Tetragonal In2AlP2Sb from first principles

This crystal was modelled from In2GaAs2Sb (I4mm; itself made from InAs by substitution) by replacing As by P, then replacing Ga by Al.

Structure relaxed by PBE in our DFT code. Relaxed separately: the machine-learned potential PET-OMat-S.

Computing times, on virtual CPUs of a shared Intel Xeon (Granite Rapids) server
Method | k-points | One run
PBE (our DFT code) | 9×9×9 | 84 s on 1 CPU
SCAN (VASP) | 9×9×9 | not given
PET-OMat-S | n/a | under 1 s on 1 CPU
One run is the wall time to compute the 6-atom cell from scratch, at fixed geometry with those k-points, plus any analysis of its bands, orbitals and charges, which differs between methods.

The cell's proportions changed by 36% as it relaxed. The density of states is a broadened average over interpolated bands, and can be 20% or more from the value at the Fermi level itself. The formation energy's elemental references include orthorhombic P.

The crystal is tetragonal, I4mm (No. 107), with a = 3.704 Å, c = 20.725 Å. Its sites are Al 2a (0, 0, 0.5020); P 2a (0, 0, 0.0167), 2a (0, 0, 0.6753); In 2a (0, 0, 0.1424), 2a (0, 0, 0.7978); Sb 2a (0, 0, 0.3657).

Method | Formation energy (eV/atom) | Volume per atom (Å³) | Bulk modulus (GPa) | Density of states at E_F (states/eV per atom)
PBE | −0.007 | 23.69 | n/a | 0.34
PET-OMat-S | 0.000 | 23.68 | 56 | n/a

It has no band gap in PBE.

At 0 K, PET-OMat-S finds no imaginary vibration in a supercell of 24 atoms.